Monoclinic ScNbO4 from first principles

ScNbO4 was derived from YNbO4 (P21; itself made from ZrO2 by substitution) by replacing Y by Sc.

Our DFT code relaxed the cell in PBEsol, with our DFT code's soft PAW datasets, plane waves to 420 eV, Gaussian smearing of 0.02 eV. That geometry also served for the hybrid HSE06 (VASP) and r2SCAN (VASP). A copy was also relaxed with the machine-learned potential SevenNet-l3i5.

Computing times, on virtual CPUs of a shared Intel Xeon (Granite Rapids) server
Method | k-points | One run
PBEsol (our DFT code) | 5×5×5 | 81 s on 1 CPU
r2SCAN (VASP) | 5×5×5 | not given
HSE06 (VASP) | 3×3×3 | not given
SevenNet-l3i5 | n/a | 1.1 s on 1 CPU
One run is the wall time to compute the 12-atom cell from scratch, at fixed geometry with those k-points, plus any analysis of its bands, orbitals and charges, which differs between methods.

data_ScNbO4
_symmetry_space_group_name_H-M 'P21'
_symmetry_Int_Tables_number 4
_cell_length_a 5.005
_cell_length_b 5.045
_cell_length_c 5.194
_cell_angle_alpha 90
_cell_angle_beta 100.05
_cell_angle_gamma 90
loop_
_atom_site_label
_atom_site_fract_x
_atom_site_fract_y
_atom_site_fract_z
O1 0.0885 0.1526 0.6068
O2 0.0509 0.3135 0.086
O3 0.4376 0.7651 0.2144
O4 0.5472 0.2488 0.255
Sc1 0.2766 0.4621 0.4592
Nb1 0.281 0.058 0.9574

Sc has 7 O at 2.04 to 2.25 Å; Nb has 7 O at 1.92 to 2.17 Å.

Property | Method and value
Band gap (eV) | PBEsol gives 2.72, HSE06 gives 4.17, r2SCAN gives 3.13
Formation energy (eV/atom) | PBEsol gives −3.144, SevenNet-l3i5 gives −2.968
Volume per atom (Å³) | PBEsol gives 10.76, SevenNet-l3i5 gives 11.31
Bulk modulus (GPa) | PBEsol gives 198, SevenNet-l3i5 gives 186
Shear modulus (GPa) | PBEsol gives 93, SevenNet-l3i5 gives 84
Debye temperature from elasticity (K) | PBEsol gives 636, SevenNet-l3i5 gives 611
Highest TO phonon at Γ (cm⁻¹) | PBEsol gives 785, SevenNet-l3i5 gives 760

In PBEsol the gap is nearly direct; the valence edge is mainly O p; the conduction edge is mainly Nb d.

At 0 K, PBEsol finds no imaginary vibration at the zone centre.